Relaxed structures: ZnWO4

In ZnWO4, one Zn atom in 4 was replaced by Mo, Ru or Pd. All runs used one cell of 24 atoms, in which the atoms and the lattice relaxed.

ZnWO4 (P2/c), relaxed in r2SCAN0:
{"group": "P2/c", "cell": {"a": 4.661, "b": 5.691, "c": 4.884, "beta": 90.58}, "sites": [["O", "4g", 0.2155, 0.3946, 0.9374], ["O", "4g", 0.2548, 0.1246, 0.4022], ["W", "2e", 0, 0.3165, 0.25], ["Zn", "2f", 0.5, 0.1814, 0.75]]}

Mo substituting for Zn in ZnWO4 (P2/c), 1 in 4, spin-polarized, relaxed in PBEsol (doubtful):
24
Lattice="-4.6193 0 -4.9823 4.6879 0 -4.9499 4.6536 -5.7064 0.0162" pbc="T T T"
W 2.387 -3.826 -8.683
Zn 0.054 -1.015 -8.73
O 3.594 -4.967 -7.881
O 3.388 -2.246 -7.776
O 1.36 -3.446 -7.108
O 1.183 -0.673 -6.95
Mo 4.696 -4.868 -6.191
W 2.389 -1.851 -6.187
O -1.097 -0.673 -5.465
O 3.566 -0.703 -5.443
O 3.412 -3.477 -5.309
O -1.274 -3.446 -5.307
O 1.356 -2.237 -4.623
O 6.005 -2.246 -4.607
O 1.162 -4.99 -4.474
O 5.799 -4.967 -4.502
W 2.353 -3.87 -3.716
Zn 0.032 -1.015 -3.686
O 3.544 -4.99 -2.959
O 3.349 -2.237 -2.809
O 1.293 -3.477 -2.124
O 1.139 -0.703 -1.99
Zn 4.662 -4.702 -1.225
W 2.316 -1.851 -1.246

Mo substituting for Zn in ZnWO4 (P2/c), 1 in 4, spin-polarized, relaxed in r2SCAN+rVV10:
24
Lattice="-4.6075 0 -4.9672 4.7227 0 -4.9783 4.6651 -5.686 -0.0056" pbc="T T T"
Zn 0.093 -1.025 -8.756
W 2.433 -3.818 -8.705
O 3.648 -4.993 -7.972
O 3.431 -2.246 -7.779
O 1.409 -3.438 -7.123
O 1.204 -0.674 -7
Mo 4.737 -4.817 -6.222
W 2.406 -1.826 -6.203
O 3.605 -0.695 -5.492
O -1.06 -0.674 -5.432
O -1.265 -3.438 -5.309
O 3.431 -3.44 -5.292
O 6.043 -2.246 -4.664
O 1.374 -2.228 -4.65
O 1.197 -4.969 -4.493
O 5.827 -4.993 -4.471
W 2.376 -3.862 -3.732
Zn 0.051 -1.025 -3.676
O 3.555 -4.969 -2.972
O 3.378 -2.228 -2.815
O 1.321 -3.44 -2.172
O 1.146 -0.695 -1.973
W 2.345 -1.826 -1.262
Zn 4.68 -4.665 -1.249

Ru substituting for Zn in ZnWO4 (P2/c), 1 in 4, relaxed in r2SCAN:
24
Lattice="-4.6336 0 -4.9676 4.6741 0 -4.9094 4.6539 -5.7194 0.0291" pbc="T T T"
W 2.362 -3.881 -8.628
Zn 0.022 -1.015 -8.649
O 3.543 -4.976 -7.827
O 3.372 -2.242 -7.73
O 1.337 -3.454 -7.073
O 1.186 -0.682 -6.894
W 2.381 -1.836 -6.163
Ru 4.679 -4.891 -6.144
O -1.135 -0.682 -5.452
O 3.549 -0.707 -5.398
O -1.286 -3.454 -5.273
O 3.375 -3.467 -5.258
O 1.346 -2.246 -4.61
O 5.986 -2.242 -4.558
O 5.815 -4.976 -4.461
O 1.147 -5.007 -4.434
W 2.342 -3.898 -3.689
Zn 0.029 -1.015 -3.697
O 3.537 -5.007 -2.945
O 3.339 -2.246 -2.768
O 1.309 -3.467 -2.121
O 1.135 -0.707 -1.98
Zn 4.659 -4.699 -1.206
W 2.304 -1.836 -1.216

Ru substituting for Zn in ZnWO4 (P2/c), 1 in 4, relaxed in PBEsol:
24
Lattice="-4.6129 0 -4.9715 4.6518 0 -4.9118 4.6323 -5.6918 0.0298" pbc="T T T"
Zn 0.015 -0.997 -8.653
W 2.35 -3.849 -8.633
O 3.534 -4.938 -7.801
O 3.356 -2.229 -7.751
O 1.318 -3.434 -7.071
O 1.174 -0.656 -6.871
W 2.367 -1.843 -6.172
Ru 4.657 -4.868 -6.147
O -1.126 -0.656 -5.483
O 3.54 -0.709 -5.4
O 3.367 -3.469 -5.279
O -1.269 -3.434 -5.283
O 1.339 -2.242 -4.604
O 5.779 -4.938 -4.494
O 5.957 -2.229 -4.544
O 1.129 -4.992 -4.426
W 2.331 -3.87 -3.691
Zn 0.033 -0.997 -3.701
O 3.532 -4.992 -2.956
O 3.322 -2.242 -2.778
O 1.294 -3.469 -2.104
O 1.122 -0.709 -1.982
Zn 4.637 -4.699 -1.206
W 2.294 -1.843 -1.21

Ru substituting for Zn in ZnWO4 (P2/c), 1 in 4, relaxed in r2SCAN+rVV10:
24
Lattice="-4.6161 0 -4.9594 4.6492 0 -4.8944 4.6326 -5.6995 0.0325" pbc="T T T"
W 2.345 -3.87 -8.606
Zn 0.014 -1.006 -8.629
O 3.524 -4.966 -7.806
O 3.358 -2.238 -7.711
O 1.321 -3.44 -7.053
O 1.174 -0.677 -6.885
Ru 4.653 -4.873 -6.126
W 2.366 -1.828 -6.148
O -1.132 -0.677 -5.432
O 3.528 -0.695 -5.381
O -1.28 -3.44 -5.264
O 3.364 -3.451 -5.245
O 1.332 -2.24 -4.597
O 5.948 -2.238 -4.542
O 1.138 -4.997 -4.426
O 5.783 -4.966 -4.447
W 2.329 -3.885 -3.679
Zn 0.027 -1.006 -3.688
O 3.52 -4.997 -2.932
O 3.326 -2.24 -2.761
O 1.294 -3.451 -2.113
O 1.129 -0.695 -1.977
Zn 4.637 -4.688 -1.199
W 2.291 -1.828 -1.21

Ru substituting for Zn in ZnWO4 (P2/c), 1 in 4, relaxed in r2SCAN0:
24
Lattice="-4.6273 0 -4.928 4.6739 0 -4.8759 4.6506 -5.6998 0.026" pbc="T T T"
W 2.366 -3.878 -8.565
Zn 0.034 -1.023 -8.581
O 3.536 -4.968 -7.805
O 3.37 -2.239 -7.663
O 1.355 -3.441 -7.027
O 1.197 -0.704 -6.857
Ru 4.68 -4.869 -6.101
W 2.386 -1.82 -6.115
O -1.139 -0.704 -5.398
O 3.545 -0.706 -5.367
O -1.297 -3.441 -5.227
O 3.361 -3.439 -5.209
O 1.353 -2.236 -4.583
O 5.989 -2.239 -4.54
O 1.159 -4.976 -4.404
O 5.823 -4.968 -4.398
W 2.343 -3.883 -3.663
Zn 0.024 -1.023 -3.674
O 3.526 -4.976 -2.923
O 3.333 -2.236 -2.744
O 1.325 -3.439 -2.118
O 1.141 -0.706 -1.96
Zn 4.656 -4.66 -1.199
W 2.299 -1.82 -1.212

Pd substituting for Zn in ZnWO4 (P2/c), 1 in 4, spin-polarized, relaxed in r2SCAN:
24
Lattice="-4.6589 0 -4.9559 4.7451 0 -4.9385 4.702 -5.7676 0.0087" pbc="T T T"
W 2.426 -3.923 -8.653
Zn 0.065 -1.048 -8.699
O 3.618 -5.074 -7.982
O 3.449 -2.287 -7.725
O 1.419 -3.502 -7.086
O 1.23 -0.759 -6.998
Pd 4.756 -4.861 -6.175
W 2.418 -1.837 -6.18
O 3.601 -0.705 -5.453
O -1.122 -0.759 -5.37
O -1.311 -3.502 -5.282
O 3.406 -3.438 -5.235
O 6.062 -2.287 -4.626
O 1.375 -2.241 -4.638
O 1.196 -5.013 -4.468
O 5.894 -5.074 -4.369
W 2.383 -3.913 -3.706
Zn 0.042 -1.048 -3.669
O 3.571 -5.013 -2.944
O 3.391 -2.241 -2.774
O 1.36 -3.438 -2.177
O 1.166 -0.705 -1.959
Zn 4.713 -4.708 -1.228
W 2.348 -1.837 -1.233

Pd substituting for Zn in ZnWO4 (P2/c), 1 in 4, spin-polarized, relaxed in PBEsol:
24
Lattice="-4.635 0 -4.9498 4.7251 0 -4.9365 4.6801 -5.7448 0.0067" pbc="T T T"
Zn 0.071 -1.027 -8.691
W 2.419 -3.893 -8.647
O 3.616 -5.048 -7.964
O 3.436 -2.274 -7.729
O 1.408 -3.484 -7.075
O 1.216 -0.746 -6.984
Pd 4.736 -4.855 -6.172
W 2.408 -1.841 -6.173
O -1.103 -0.746 -5.374
O 3.593 -0.701 -5.446
O -1.296 -3.484 -5.283
O 3.4 -3.439 -5.249
O 6.037 -2.274 -4.615
O 1.371 -2.238 -4.623
O 1.184 -5.001 -4.466
O 5.857 -5.048 -4.38
W 2.374 -3.891 -3.704
Zn 0.042 -1.027 -3.666
O 3.563 -5.001 -2.942
O 3.376 -2.238 -2.785
O 1.348 -3.439 -2.159
O 1.155 -0.701 -1.962
Zn 4.691 -4.704 -1.229
W 2.34 -1.841 -1.235

Pd substituting for Zn in ZnWO4 (P2/c), 1 in 4, spin-polarized, relaxed in r2SCAN+rVV10:
24
Lattice="-4.6418 0 -4.9475 4.7221 0 -4.9249 4.6819 -5.7405 0.0113" pbc="T T T"
Zn 0.06 -1.037 -8.682
W 2.411 -3.905 -8.633
O 3.6 -5.059 -7.961
O 3.436 -2.279 -7.707
O 1.404 -3.484 -7.068
O 1.219 -0.749 -6.986
Pd 4.732 -4.837 -6.159
W 2.403 -1.826 -6.164
O -1.119 -0.749 -5.354
O 3.583 -0.691 -5.439
O -1.304 -3.484 -5.273
O 3.395 -3.419 -5.223
O 6.028 -2.279 -4.611
O 1.361 -2.232 -4.625
O 1.187 -4.999 -4.459
O 5.864 -5.059 -4.357
W 2.371 -3.897 -3.697
Zn 0.04 -1.037 -3.658
O 3.556 -4.999 -2.934
O 3.381 -2.232 -2.768
O 1.347 -3.419 -2.17
O 1.159 -0.691 -1.955
Zn 4.692 -4.692 -1.223
W 2.339 -1.826 -1.229

Pd substituting for Zn in ZnWO4 (P2/c), 1 in 4, spin-polarized, relaxed in r2SCAN0:
24
Lattice="-4.6506 0 -4.9255 4.7382 0 -4.9097 4.6944 -5.7376 0.0079" pbc="T T T"
W 2.424 -3.908 -8.602
Zn 0.069 -1.056 -8.646
O 3.605 -5.044 -7.941
O 3.438 -2.279 -7.675
O 1.426 -3.482 -7.048
O 1.237 -0.761 -6.949
Pd 4.749 -4.826 -6.139
W 2.417 -1.825 -6.144
O 3.59 -0.708 -5.427
O -1.128 -0.761 -5.345
O -1.317 -3.482 -5.246
O 3.393 -3.415 -5.199
O 6.06 -2.279 -4.603
O 1.379 -2.23 -4.616
O 1.202 -4.98 -4.435
O 5.894 -5.044 -4.337
W 2.38 -3.892 -3.684
Zn 0.041 -1.056 -3.648
O 3.559 -4.98 -2.933
O 3.381 -2.23 -2.753
O 1.367 -3.415 -2.169
O 1.17 -0.708 -1.942
Zn 4.705 -4.67 -1.222
W 2.344 -1.825 -1.225
